Relaxed structures: InAl5N6

In InAl5N6, every N atom was replaced by P, As or Sb. Each began in the structure of InAl5N6, and the atoms and the lattice relaxed within its symmetry.

InAl5N6 (P31m), relaxed in PBE (VASP):
{"group": "P31m", "cell": {"a": 5.54, "c": 5.146}, "sites": [["Al", "2b", "1/3", "2/3", 0.0005], ["Al", "3c", 0, 0.6573, 0.4988], ["In", "1a", 0, 0, 0.0041], ["N", "1a", 0, 0, 0.5765], ["N", "2b", "1/3", "2/3", 0.6266], ["N", "3c", 0, 0.6303, 0.1296]]}

InAl5N6 (P31m), relaxed in PBE+D3(BJ) (Quantum ESPRESSO):
{"group": "P31m", "cell": {"a": 5.504, "c": 5.113}, "sites": [["Al", "2b", "1/3", "2/3", 0.0003], ["Al", "3c", 0, 0.6574, 0.499], ["In", "1a", 0, 0, 0.0039], ["N", "1a", 0, 0, 0.5772], ["N", "2b", "1/3", "2/3", 0.6264], ["N", "3c", 0, 0.6311, 0.1295]]}

InAl5N6 (P31m), relaxed in PBEsol+D3 (SIESTA):
{"group": "P31m", "cell": {"a": 5.495, "c": 5.114}, "sites": [["Al", "2b", "1/3", "2/3", 0.9999], ["Al", "3c", 0, 0.6573, 0.499], ["In", "1a", 0, 0, 0.003], ["N", "1a", 0, 0, 0.5774], ["N", "2b", "1/3", "2/3", 0.6268], ["N", "3c", 0, 0.6313, 0.1297]]}

InAl5P6 (P31m), relaxed in PBE+D3(BJ) (Quantum ESPRESSO):
{"group": "P31m", "cell": {"a": 6.742, "c": 6.402}, "sites": [["Al", "2b", "1/3", "2/3", 0.997], ["Al", "3c", 0, 0.6614, 0.4978], ["In", "1a", 0, 0, 0.9957], ["P", "1a", 0, 0, 0.5983], ["P", "2b", "1/3", "2/3", 0.6264], ["P", "3c", 0, 0.6466, 0.1287]]}

InAl5P6 (P31m), relaxed in PBEsol+D3 (SIESTA):
{"group": "P31m", "cell": {"a": 6.759, "c": 6.432}, "sites": [["Al", "2b", "1/3", "2/3", 0.9967], ["Al", "3c", 0, 0.6616, 0.4976], ["In", "1a", 0, 0, 0.9949], ["P", "1a", 0, 0, 0.6001], ["P", "2b", "1/3", "2/3", 0.6265], ["P", "3c", 0, 0.648, 0.1285]]}

InAl5As6 (P31m), relaxed in PBE (VASP):
{"group": "P31m", "cell": {"a": 7.09, "c": 6.731}, "sites": [["Al", "2b", "1/3", "2/3", 0.9972], ["Al", "3c", 0, 0.6617, 0.4977], ["As", "1a", 0, 0, 0.5996], ["As", "2b", "1/3", "2/3", 0.6262], ["As", "3c", 0, 0.6475, 0.1282], ["In", "1a", 0, 0, 0.9959]]}

InAl5As6 (P31m), relaxed in PBEsol+D3 (SIESTA):
{"group": "P31m", "cell": {"a": 7.02, "c": 6.674}, "sites": [["Al", "2b", "1/3", "2/3", 0.9967], ["Al", "3c", 0, 0.6619, 0.4977], ["As", "1a", 0, 0, 0.6012], ["As", "2b", "1/3", "2/3", 0.6263], ["As", "3c", 0, 0.6488, 0.1281], ["In", "1a", 0, 0, 0.9952]]}

InAl5Sb6 (P31m), relaxed in PBE (VASP):
{"group": "P31m", "cell": {"a": 7.686, "c": 7.307}, "sites": [["Al", "2b", "1/3", "2/3", 0.9969], ["Al", "3c", 0, 0.6625, 0.4975], ["In", "1a", 0, 0, 0.9958], ["Sb", "1a", 0, 0, 0.6041], ["Sb", "2b", "1/3", "2/3", 0.6258], ["Sb", "3c", 0, 0.6512, 0.1274]]}

InAl5Sb6 (P31m), relaxed in PBEsol+D3 (SIESTA):
{"group": "P31m", "cell": {"a": 7.587, "c": 7.215}, "sites": [["Al", "2b", "1/3", "2/3", 0.9965], ["Al", "3c", 0, 0.6627, 0.4977], ["In", "1a", 0, 0, 0.9954], ["Sb", "1a", 0, 0, 0.6054], ["Sb", "2b", "1/3", "2/3", 0.6258], ["Sb", "3c", 0, 0.6523, 0.1272]]}
